Relaxed structures: Fe

Films of Fe with (110) faces were cut to different thicknesses. Each has the bulk's composition, and bare surfaces. The in-plane lattice was held at the bulk's, and all atoms relaxed.

The (110) surface of Fe (Im-3m), 5.9 Å film, spin-polarized, relaxed in PBEsol (VASP):
3
Lattice="2.4115 0 0 -0.8038 2.2736 0 0 0 16.9431" pbc="T T F"
Fe 0.804 1.137 6.48
Fe 0 0 8.472
Fe 0.804 1.137 10.463

The (110) surface of Fe (Im-3m), 5.9 Å film, spin-polarized, relaxed in LDA (our DFT code):
3
Lattice="2.3829 0 0 -0.7943 2.2466 0 0 0 16.9431" pbc="T T F"
Fe 0.794 1.123 6.557
Fe 0 0 8.472
Fe 0.794 1.123 10.386

The (110) surface of Fe (Im-3m), 5.9 Å film, spin-polarized, relaxed in r2SCAN (our DFT code):
3
Lattice="2.4824 0 0 -0.8275 2.3404 0 0 0 16.9431" pbc="T T F"
Fe 0.827 1.17 6.471
Fe 0 0 8.472
Fe 0.827 1.17 10.472

The (110) surface of Fe (Im-3m), 7.9 Å film, spin-polarized, relaxed in PBEsol (VASP):
4
Lattice="2.4115 0 0 -0.8038 2.2736 0 0 0 18.9146" pbc="T T F"
Fe 0.804 1.137 6.515
Fe 0 0 8.467
Fe 0.804 1.137 10.447
Fe 0 0 12.399

The (110) surface of Fe (Im-3m), 7.9 Å film, spin-polarized, relaxed in LDA (our DFT code):
4
Lattice="2.3829 0 0 -0.7943 2.2466 0 0 0 18.9146" pbc="T T F"
Fe 0.794 1.123 6.576
Fe 0 0 8.487
Fe 0.794 1.123 10.428
Fe 0 0 12.339

The (110) surface of Fe (Im-3m), 7.9 Å film, spin-polarized, relaxed in r2SCAN (our DFT code):
4
Lattice="2.4824 0 0 -0.8275 2.3404 0 0 0 18.9146" pbc="T T F"
Fe 0.827 1.17 6.466
Fe 0 0 8.447
Fe 0.827 1.17 10.467
Fe 0 0 12.449

The (110) surface of Fe (Im-3m), 9.9 Å film, spin-polarized, relaxed in PBEsol (VASP):
5
Lattice="2.4115 0 0 -0.8038 2.2736 0 0 0 20.8862" pbc="T T F"
Fe 0.804 1.137 6.514
Fe 0 0 8.475
Fe 0.804 1.137 10.443
Fe 0 0 12.412
Fe 0.804 1.137 14.372

The (110) surface of Fe (Im-3m), 9.9 Å film, spin-polarized, relaxed in LDA (our DFT code):
5
Lattice="2.3829 0 0 -0.7943 2.2466 0 0 0 20.8862" pbc="T T F"
Fe 0.794 1.123 6.589
Fe 0 0 8.505
Fe 0.794 1.123 10.443
Fe 0 0 12.381
Fe 0.794 1.123 14.298

The (110) surface of Fe (Im-3m), 9.9 Å film, spin-polarized, relaxed in r2SCAN (our DFT code):
5
Lattice="2.4824 0 0 -0.8275 2.3404 0 0 0 20.8862" pbc="T T F"
Fe 0.827 1.17 6.434
Fe 0 0 8.423
Fe 0.827 1.17 10.443
Fe 0 0 12.463
Fe 0.827 1.17 14.452

The (110) surface of Fe (Im-3m), 11.8 Å film, spin-polarized, relaxed in PBEsol (VASP):
6
Lattice="2.4115 0 0 -0.8038 2.2736 0 0 0 22.8577" pbc="T T F"
Fe 0.804 1.137 6.515
Fe 0 0 8.475
Fe 0.804 1.137 10.452
Fe 0 0 12.406
Fe 0.804 1.137 14.383
Fe 0 0 16.343

The (110) surface of Fe (Im-3m), 11.8 Å film, spin-polarized, relaxed in LDA (our DFT code):
6
Lattice="2.3829 0 0 -0.7943 2.2466 0 0 0 22.8577" pbc="T T F"
Fe 0.794 1.123 6.601
Fe 0 0 8.518
Fe 0.794 1.123 10.461
Fe 0 0 12.396
Fe 0.794 1.123 14.34
Fe 0 0 16.257

The (110) surface of Fe (Im-3m), 11.8 Å film, spin-polarized, relaxed in r2SCAN (our DFT code):
6
Lattice="2.4824 0 0 -0.8275 2.3404 0 0 0 22.8577" pbc="T T F"
Fe 0.827 1.17 6.402
Fe 0 0 8.396
Fe 0.827 1.17 10.418
Fe 0 0 12.44
Fe 0.827 1.17 14.462
Fe 0 0 16.455
